Relaxed structures: PdCu3

In PdCu3, one Pd atom in 8 was replaced by Ag or Au. All runs used one cell of 32 atoms, in which the atoms and the lattice relaxed.

PdCu3 (Pm-3m), relaxed in SG4 (VASP):
{"group": "Pm-3m", "cell": {"a": 3.657}, "sites": [["Cu", "3c", 0, 0.5, 0.5], ["Pd", "1a", 0, 0, 0]]}

PdCu3 (Pm-3m), relaxed in HSEsol (our DFT code):
{"group": "Pm-3m", "cell": {"a": 3.665}, "sites": [["Cu", "3c", 0, 0.5, 0.5], ["Pd", "1a", 0, 0, 0]]}

Ag substituting for Pd in PdCu3 (Pm-3m), 1 in 8, relaxed in r2SCAN (our DFT code):
{"group": "Pm-3m", "cell": {"a": 7.356}, "sites": [["Ag", "1a", 0, 0, 0], ["Cu", "12i", 0, 0.2519, 0.2519], ["Cu", "12j", 0.2503, 0.2503, 0.5], ["Pd", "1b", 0.5, 0.5, 0.5], ["Pd", "3c", 0, 0.5, 0.5], ["Pd", "3d", 0, 0, 0.5]]}

Ag substituting for Pd in PdCu3 (Pm-3m), 1 in 8, relaxed in PBEsol (our DFT code):
{"group": "Pm-3m", "cell": {"a": 7.319}, "sites": [["Ag", "1a", 0, 0, 0], ["Cu", "12i", 0, 0.2517, 0.2517], ["Cu", "12j", 0.2503, 0.2503, 0.5], ["Pd", "1b", 0.5, 0.5, 0.5], ["Pd", "3c", 0, 0.5, 0.5], ["Pd", "3d", 0, 0, 0.5]]}

Ag substituting for Pd in PdCu3 (Pm-3m), 1 in 8, relaxed in SG4 (VASP):
{"group": "Pm-3m", "cell": {"a": 7.327}, "sites": [["Ag", "1a", 0, 0, 0], ["Cu", "12i", 0, 0.2517, 0.2517], ["Cu", "12j", 0.2503, 0.2503, 0.5], ["Pd", "1b", 0.5, 0.5, 0.5], ["Pd", "3c", 0, 0.5, 0.5], ["Pd", "3d", 0, 0, 0.5]]}

Ag substituting for Pd in PdCu3 (Pm-3m), 1 in 8, relaxed in r2SCAN+SOC (our DFT code):
{"group": "Pm-3m", "cell": {"a": 7.356}, "sites": [["Ag", "1a", 0, 0, 0], ["Cu", "12i", 0, 0.2518, 0.2518], ["Cu", "12j", 0.2503, 0.2503, 0.5], ["Pd", "1b", 0.5, 0.5, 0.5], ["Pd", "3c", 0, 0.5, 0.5], ["Pd", "3d", 0, 0, 0.5]]}

Ag substituting for Pd in PdCu3 (Pm-3m), 1 in 8, relaxed in HSE06 (our DFT code):
{"group": "Pm-3m", "cell": {"a": 7.44}, "sites": [["Ag", "1a", 0, 0, 0], ["Cu", "12i", 0, 0.2522, 0.2522], ["Cu", "12j", 0.2504, 0.2504, 0.5], ["Pd", "1b", 0.5, 0.5, 0.5], ["Pd", "3c", 0, 0.5, 0.5], ["Pd", "3d", 0, 0, 0.5]]}

Au substituting for Pd in PdCu3 (Pm-3m), 1 in 8, relaxed in r2SCAN (our DFT code):
{"group": "Pm-3m", "cell": {"a": 7.359}, "sites": [["Au", "1a", 0, 0, 0], ["Cu", "12i", 0, 0.2521, 0.2521], ["Cu", "12j", 0.2504, 0.2504, 0.5], ["Pd", "1b", 0.5, 0.5, 0.5], ["Pd", "3c", 0, 0.5, 0.5], ["Pd", "3d", 0, 0, 0.5]]}

Au substituting for Pd in PdCu3 (Pm-3m), 1 in 8, relaxed in PBEsol (our DFT code):
{"group": "Pm-3m", "cell": {"a": 7.322}, "sites": [["Au", "1a", 0, 0, 0], ["Cu", "12i", 0, 0.252, 0.252], ["Cu", "12j", 0.2504, 0.2504, 0.5], ["Pd", "1b", 0.5, 0.5, 0.5], ["Pd", "3c", 0, 0.5, 0.5], ["Pd", "3d", 0, 0, 0.5]]}

Au substituting for Pd in PdCu3 (Pm-3m), 1 in 8, relaxed in SG4 (VASP):
{"group": "Pm-3m", "cell": {"a": 7.329}, "sites": [["Au", "1a", 0, 0, 0], ["Cu", "12i", 0, 0.2519, 0.2519], ["Cu", "12j", 0.2504, 0.2504, 0.5], ["Pd", "1b", 0.5, 0.5, 0.5], ["Pd", "3c", 0, 0.5, 0.5], ["Pd", "3d", 0, 0, 0.5]]}

Au substituting for Pd in PdCu3 (Pm-3m), 1 in 8, relaxed in r2SCAN+SOC (our DFT code):
{"group": "Pm-3m", "cell": {"a": 7.358}, "sites": [["Au", "1a", 0, 0, 0], ["Cu", "12i", 0, 0.2519, 0.2519], ["Cu", "12j", 0.2504, 0.2504, 0.5], ["Pd", "1b", 0.5, 0.5, 0.5], ["Pd", "3c", 0, 0.5, 0.5], ["Pd", "3d", 0, 0, 0.5]]}

Au substituting for Pd in PdCu3 (Pm-3m), 1 in 8, relaxed in HSE06 (our DFT code):
{"group": "Pm-3m", "cell": {"a": 7.44}, "sites": [["Au", "1a", 0, 0, 0], ["Cu", "12i", 0, 0.252, 0.252], ["Cu", "12j", 0.2503, 0.2503, 0.5], ["Pd", "1b", 0.5, 0.5, 0.5], ["Pd", "3c", 0, 0.5, 0.5], ["Pd", "3d", 0, 0, 0.5]]}

Au substituting for Pd in PdCu3 (Pm-3m), 1 in 8, relaxed in HSEsol (our DFT code):
{"group": "Pm-3m", "cell": {"a": 7.342}, "sites": [["Au", "1a", 0, 0, 0], ["Cu", "12i", 0, 0.2519, 0.2519], ["Cu", "12j", 0.2503, 0.2503, 0.5], ["Pd", "1b", 0.5, 0.5, 0.5], ["Pd", "3c", 0, 0.5, 0.5], ["Pd", "3d", 0, 0, 0.5]]}
